Relaxed structures: WMoO6

In WMoO6, every W atom was replaced by Cr or Te. Each began in the structure of WMoO6, and the atoms and the lattice relaxed within its symmetry.

CrMoO6 (Pmm2), unstable to distortion according to a learned potential, relaxed in PBE (VASP):
{"group": "Pmm2", "cell": {"a": 3.6, "b": 7.126, "c": 4.766}, "sites": [["Cr", "1a", 0, 0, 0.0991], ["Mo", "1b", 0, 0.5, 0.9039], ["O", "1a", 0, 0, 0.4292], ["O", "1b", 0, 0.5, 0.5491], ["O", "1c", 0.5, 0, 0.031], ["O", "1d", 0.5, 0.5, 0.0254], ["O", "2g", 0, 0.2388, 0.9811]]}

TeMoO6 (Pmm2), unstable to distortion according to a learned potential, relaxed in PBE (VASP):
{"group": "Pmm2", "cell": {"a": 3.809, "b": 7.606, "c": 3.888}, "sites": [["Mo", "1b", 0, 0.5, 0.9479], ["O", "1a", 0, 0, 0.5085], ["O", "1b", 0, 0.5, 0.5038], ["O", "1c", 0.5, 0, 0.0076], ["O", "1d", 0.5, 0.5, 0.0026], ["O", "2g", 0, 0.2523, 0.0103], ["Te", "1a", 0, 0, 0.009]]}

CrMoO6 (Pmm2), held on the lattice of WMoO6, relaxed in PBE (VASP) (doubtful):
{"group": "Pmm2", "cell": {"a": 3.791, "b": 7.535, "c": 4.041}, "sites": [["Cr", "1a", 0, 0, 0.0791], ["Mo", "1b", 0, 0.5, 0.9361], ["O", "1a", 0, 0, 0.4689], ["O", "1b", 0, 0.5, 0.5105], ["O", "1c", 0.5, 0, 0.0074], ["O", "1d", 0.5, 0.5, 0.0083], ["O", "2g", 0, 0.2426, 0.9949]]}
